Relaxed structures: GaAlO3

In GaAlO3, one Ga atom in 6 was replaced by Zn or In. All runs used one cell of 30 atoms, in which the atoms and the lattice relaxed.

Zn substituting for Ga in GaAlO3 (C2/m), 1 in 6, spin-polarized, relaxed in PBEsol (VASP):
30
Lattice="-1.3443 2.9992 5.5593 -4.7457 1.5033 -5.5922 -6.0911 -4.5039 -0.0285" pbc="T T T"
O -5.196 -0.002 -4.175
Ga -9.348 -1.512 -3.852
O -7.426 -1.444 -3.236
O -9.503 0.002 -2.455
O -3.484 1.505 -2.47
Zn -7.571 -3.004 -1.785
Ga -7.57 -0.006 -1.801
O -5.629 -0.007 -1.444
O -5.627 3.011 -1.447
Al -4.71 -1.5 -1.171
Al -10.794 -0.002 -1.202
Al -4.727 1.502 -1.184
O -7.94 -1.447 -0.578
O -7.885 1.496 -0.609
O -1.863 -0.056 -0.539
O -10.348 -0.008 0.508
O -4.305 1.498 0.538
O -4.294 -1.493 0.55
Al -7.455 -1.503 1.118
Al -7.451 1.503 1.106
Al -1.357 -0.005 1.151
O -6.547 -3.002 1.363
O -6.555 0 1.414
Ga -4.601 0.003 1.741
Ga -4.599 3.009 1.74
O -8.771 -1.559 2.34
O -2.664 0.003 2.391
O -4.757 1.495 3.14
Ga -2.823 1.504 3.802
O -6.918 -0.005 4.123

In substituting for Ga in GaAlO3 (C2/m), 1 in 6, relaxed in PBEsol (VASP):
30
Lattice="-1.348 3.0332 5.5901 -4.77 1.5134 -5.6223 -6.1164 -4.5445 -0.0364" pbc="T T T"
O -5.214 -0.016 -4.192
Ga -9.414 -1.506 -3.92
O -7.466 -1.431 -3.292
O -9.539 -0.005 -2.478
O -3.537 1.52 -2.481
In -7.6 -3.029 -1.782
Ga -7.606 0.026 -1.822
O -5.658 -0.019 -1.461
O -5.647 3.055 -1.458
Al -4.697 -1.492 -1.173
Al -10.802 -0.017 -1.195
Al -4.801 1.514 -1.194
O -7.979 -1.378 -0.554
O -7.9 1.514 -0.62
O -1.87 -0.134 -0.506
O -10.406 -0.008 0.528
O -4.342 1.502 0.52
O -4.339 -1.488 0.556
Al -7.471 -1.498 1.124
Al -7.473 1.525 1.096
Al -1.354 -0.027 1.175
O -6.594 -3.032 1.334
O -6.596 0.016 1.441
Ga -4.634 0.009 1.738
Ga -4.632 3.014 1.712
O -8.81 -1.602 2.321
O -2.673 0.004 2.406
O -4.763 1.519 3.148
Ga -2.83 1.494 3.818
O -6.869 0.001 4.184
